Relaxed structures: Cu2InBi2Se2O4

In Cu2InBi2Se2O4, one In atom in 4 was replaced by Ge or Sn. All runs used one cell of 44 atoms, in which the atoms and the lattice relaxed.

Cu2InBi2Se2O4 (I4/mmm), relaxed in rVV10:
{"group": "I4/mmm", "cell": {"a": 3.878, "c": 25.098}, "sites": [["Bi", "4e", 0, 0, 0.4005], ["Cu", "4d", 0, 0.5, 0.25], ["In", "2a", 0, 0, 0], ["O", "8g", 0, 0.5, 0.0534], ["Se", "4e", 0, 0, 0.1877]]}

Ge substituting for In in Cu2InBi2Se2O4 (I4/mmm), 1 in 4, relaxed in rVV10:
{"group": "P-1", "cell": {"a": 7.748, "b": 7.789, "c": 12.702, "alpha": 94.88, "beta": 100.54, "gamma": 90.84}, "sites": [["Bi", "2i", 0.1949, 0.1848, 0.8021], ["Bi", "2i", 0.21, 0.6937, 0.7989], ["Bi", "2i", 0.2837, 0.8086, 0.1973], ["Bi", "2i", 0.2987, 0.3139, 0.201], ["Cu", "2i", 0.124, 0.8739, 0.5008], ["Cu", "2i", 0.1261, 0.3732, 0.4994], ["Cu", "2i", 0.3762, 0.1277, 0.501], ["Cu", "2i", 0.3785, 0.628, 0.503], ["Ge", "1a", 0, 0, 0], ["In", "1c", 0, 0.5, 0], ["In", "1d", 0.5, 0, 0], ["In", "1e", 0.5, 0.5, 0], ["O", "2i", 0.0044, 0.7821, 0.0747], ["O", "2i", 0.0239, 0.3711, 0.1403], ["O", "2i", 0.1907, 0.9423, 0.9111], ["O", "2i", 0.2017, 0.0597, 0.1111], ["O", "2i", 0.2671, 0.4437, 0.8797], ["O", "2i", 0.2911, 0.5541, 0.0988], ["O", "2i", 0.477, 0.142, 0.8659], ["O", "2i", 0.4918, 0.7373, 0.9082], ["Se", "2i", 0.0883, 0.6084, 0.3752], ["Se", "2i", 0.089, 0.1058, 0.373], ["Se", "2i", 0.414, 0.3935, 0.6286], ["Se", "2i", 0.4141, 0.8983, 0.6266]]}

Ge substituting for In in Cu2InBi2Se2O4 (I4/mmm), 1 in 4, relaxed in r2SCAN+rVV10:
{"group": "P-1", "cell": {"a": 7.576, "b": 7.639, "c": 12.421, "alpha": 95.14, "beta": 100.08, "gamma": 90.62}, "sites": [["Bi", "2i", 0.1945, 0.1836, 0.8012], ["Bi", "2i", 0.209, 0.6907, 0.7975], ["Bi", "2i", 0.2838, 0.8114, 0.1983], ["Bi", "2i", 0.299, 0.3148, 0.2026], ["Cu", "2i", 0.1244, 0.8743, 0.4997], ["Cu", "2i", 0.1263, 0.3739, 0.5], ["Cu", "2i", 0.3757, 0.1275, 0.5006], ["Cu", "2i", 0.378, 0.6276, 0.5036], ["Ge", "1a", 0, 0, 0], ["In", "1c", 0, 0.5, 0], ["In", "1d", 0.5, 0, 0], ["In", "1e", 0.5, 0.5, 0], ["O", "2i", 0.0069, 0.7847, 0.0748], ["O", "2i", 0.0251, 0.3661, 0.1385], ["O", "2i", 0.1876, 0.9408, 0.909], ["O", "2i", 0.2062, 0.0606, 0.1086], ["O", "2i", 0.2614, 0.4429, 0.8826], ["O", "2i", 0.2921, 0.5554, 0.1012], ["O", "2i", 0.476, 0.1464, 0.8677], ["O", "2i", 0.4893, 0.7358, 0.9073], ["Se", "2i", 0.0898, 0.1067, 0.3738], ["Se", "2i", 0.0903, 0.6067, 0.3756], ["Se", "2i", 0.412, 0.8995, 0.6259], ["Se", "2i", 0.4125, 0.393, 0.628]]}

Sn substituting for In in Cu2InBi2Se2O4 (I4/mmm), 1 in 4, relaxed in rVV10 (doubtful: the cell's symmetry or starting geometry may have kept it from a lower structure):
{"group": "P-1", "cell": {"a": 7.744, "b": 7.748, "c": 12.695, "alpha": 81.24, "beta": 81.21, "gamma": 90.0}, "sites": [["Bi", "2i", 0.1996, 0.1994, 0.2029], ["Bi", "2i", 0.1996, 0.6989, 0.2028], ["Bi", "2i", 0.3008, 0.8005, 0.7971], ["Bi", "2i", 0.3008, 0.3011, 0.7972], ["Cu", "2i", 0.1251, 0.8749, 0.5], ["Cu", "2i", 0.1252, 0.3753, 0.4995], ["Cu", "2i", 0.3751, 0.625, 0.5], ["Cu", "2i", 0.3752, 0.1252, 0.4995], ["In", "1c", 0, 0.5, 0], ["In", "1d", 0.5, 0, 0], ["In", "1e", 0.5, 0.5, 0], ["O", "2i", 0.0259, 0.2707, 0.8952], ["O", "2i", 0.026, 0.7821, 0.895], ["O", "2i", 0.2152, 0.9737, 0.105], ["O", "2i", 0.222, 0.4727, 0.1082], ["O", "2i", 0.2673, 0.0263, 0.8951], ["O", "2i", 0.2757, 0.5273, 0.8919], ["O", "2i", 0.4731, 0.2186, 0.1082], ["O", "2i", 0.4731, 0.7269, 0.108], ["Se", "2i", 0.0933, 0.5928, 0.6278], ["Se", "2i", 0.0936, 0.0938, 0.6266], ["Se", "2i", 0.4073, 0.9065, 0.3723], ["Se", "2i", 0.4074, 0.4073, 0.3719], ["Sn", "1a", 0, 0, 0]]}

Sn substituting for In in Cu2InBi2Se2O4 (I4/mmm), 1 in 4, relaxed in r2SCAN+rVV10 (doubtful: the cell's symmetry or starting geometry may have kept it from a lower structure):
{"group": "P-1", "cell": {"a": 7.584, "b": 7.601, "c": 12.401, "alpha": 81.42, "beta": 81.3, "gamma": 90.0}, "sites": [["Bi", "2i", 0.1981, 0.1979, 0.2039], ["Bi", "2i", 0.1983, 0.6971, 0.2037], ["Bi", "2i", 0.3014, 0.8022, 0.7963], ["Bi", "2i", 0.3015, 0.3027, 0.7964], ["Cu", "2i", 0.1251, 0.8746, 0.5002], ["Cu", "2i", 0.1253, 0.3754, 0.4995], ["Cu", "2i", 0.3753, 0.1253, 0.4993], ["Cu", "2i", 0.3753, 0.6251, 0.4998], ["In", "1c", 0, 0.5, 0], ["In", "1d", 0.5, 0, 0], ["In", "1e", 0.5, 0.5, 0], ["O", "2i", 0.0271, 0.7799, 0.8956], ["O", "2i", 0.0273, 0.2776, 0.8947], ["O", "2i", 0.2083, 0.9713, 0.1053], ["O", "2i", 0.2254, 0.4703, 0.1083], ["O", "2i", 0.2631, 0.0285, 0.8953], ["O", "2i", 0.2816, 0.5297, 0.8916], ["O", "2i", 0.4716, 0.2115, 0.109], ["O", "2i", 0.4719, 0.7296, 0.1077], ["Se", "2i", 0.0939, 0.5935, 0.6273], ["Se", "2i", 0.0941, 0.0947, 0.6259], ["Se", "2i", 0.4067, 0.9057, 0.373], ["Se", "2i", 0.4069, 0.4064, 0.3724], ["Sn", "1a", 0, 0, 0]]}
